Relaxed structures: BaTiO3

In BaTiO3, every Ba atom was replaced by Ca or Sr. Each began in the structure of BaTiO3, and the atoms and the lattice relaxed within its symmetry.

BaTiO3 (Amm2), relaxed in SCAN (VASP):
{"group": "Amm2", "cell": {"a": 3.975, "b": 5.694, "c": 5.703}, "sites": [["Ba", "2a", 0, 0, 0.0037], ["O", "2a", 0, 0, 0.4893], ["O", "4e", 0.5, 0.2452, 0.7362], ["Ti", "2b", 0.5, 0, 0.5145]]}

CaTiO3 (Amm2), unstable to distortion according to a learned potential, relaxed in PBE (VASP):
{"group": "Amm2", "cell": {"a": 3.862, "b": 5.497, "c": 5.645}, "sites": [["Ca", "2a", 0, 0, 0.0485], ["O", "2a", 0, 0, 0.4708], ["O", "4e", 0.5, 0.243, 0.2238], ["Ti", "2b", 0.5, 0, 0.5131]]}

CaTiO3 (Amm2), unstable to distortion according to a learned potential, relaxed in SCAN (VASP):
{"group": "Amm2", "cell": {"a": 3.847, "b": 5.443, "c": 5.523}, "sites": [["Ca", "2a", 0, 0, 0.0371], ["O", "2a", 0, 0, 0.4774], ["O", "4e", 0.5, 0.2438, 0.2297], ["Ti", "2b", 0.5, 0, 0.5061]]}

SrTiO3 (Amm2), relaxed in PBE (VASP):
{"group": "Amm2", "cell": {"a": 3.93, "b": 5.592, "c": 5.612}, "sites": [["O", "2a", 0, 0, 0.4862], ["O", "4e", 0.5, 0.2496, 0.7372], ["Sr", "2a", 0, 0, 0.008], ["Ti", "2b", 0.5, 0, 0.5113]]}

SrTiO3 (Amm2), held on the lattice of BaTiO3, relaxed in PBE (VASP):
{"group": "Amm2", "cell": {"a": 3.98, "b": 5.773, "c": 5.818}, "sites": [["O", "2a", 0, 0, 0.4769], ["O", "4e", 0.5, 0.2456, 0.7272], ["Sr", "2a", 0, 0, 0.0255], ["Ti", "2b", 0.5, 0, 0.5231]]}

SrTiO3 (Amm2), held on the lattice of BaTiO3, relaxed in SCAN (VASP):
{"group": "Amm2", "cell": {"a": 3.975, "b": 5.694, "c": 5.704}, "sites": [["O", "2a", 0, 0, 0.4834], ["O", "4e", 0.5, 0.2472, 0.7329], ["Sr", "2a", 0, 0, 0.0154], ["Ti", "2b", 0.5, 0, 0.5153]]}
